Be2Ge2P3Bi (C2)

Be2Ge2P3Bi was modelled from Be2Ge2P3As (C2) by replacing As by Bi.

How was it computed?
HSE06: hybrid DFT (our DFT code), gave the structure
r2SCAN: meta-GGA DFT (our DFT code), relaxed for itself
r2SCAN+rVV10+SOC: meta-GGA DFT (our DFT code), relaxed for itself

Computing times, on virtual CPUs of a shared AMD EPYC server
Method | k-points | One run
HSE06 (our DFT code) | 5×5×5 | 87 s on 2 CPUs
HSE06 (VASP) | 3×3×3 | not given
r2SCAN (our DFT code) | 5×5×5 | 59 s on 1 CPU
r2SCAN+rVV10+SOC (our DFT code) | 5×5×5 | 2.4 min on 1 CPU
mBEEF (VASP) | 5×5×5 | not given
DD-r2SCANH (VASP) | 3×3×3 | not given
One run is the wall time to compute the 8-atom cell from scratch, at fixed geometry with those k-points, plus any analysis of its bands, orbitals and charges, which differs between methods. One run of DD-r2SCANH (VASP) leaves out the run for its permittivity. Semilocal runs correct the energies, forces and stresses of HSE06 (VASP) for a coarse k-mesh, and a single run's time leaves them out.

The formation energy's elemental references include orthorhombic P.

Where are the atoms?
The crystal is monoclinic (C2). Its primitive cell in JSON:
{"lattice_angstrom": [[6.022, -2.689, -0.0141], [6.022, 2.689, -0.0141], [-2.4, 0.0, 4.8336]], "species": ["Be", "Be", "P", "P", "P", "Ge", "Ge", "Bi"], "fractional": [[0.1537, 0.1215, 0.8559], [0.8785, 0.8463, 0.1441], [0.2102, 0.7898, 0.5], [0.9891, 0.5106, 0.7704], [0.4894, 0.0109, 0.2296], [0.599, 0.6608, 0.3972], [0.3392, 0.401, 0.6028], [0.7864, 0.2136, 0.0]]}

What is known of its stability?
At 0 K, PBEsol in our DFT code finds no imaginary vibration at the zone centre.

What does the calculation predict?
Property | Method and value
Band gap (eV) | HSE06 gives 0.78, r2SCAN gives 0.40, r2SCAN+rVV10+SOC gives 0.20
Formation energy (eV/atom) | HSE06 gives −0.140, r2SCAN gives −0.133, r2SCAN+rVV10+SOC gives −0.126
Volume per atom (Å³) | HSE06 gives 19.55, r2SCAN gives 19.69, r2SCAN+rVV10+SOC gives 19.51
Harmonic-mean electron mass (m_e) | r2SCAN gives 0.304

In HSE06 the gap is indirect; the valence edge is mainly P p and Bi p.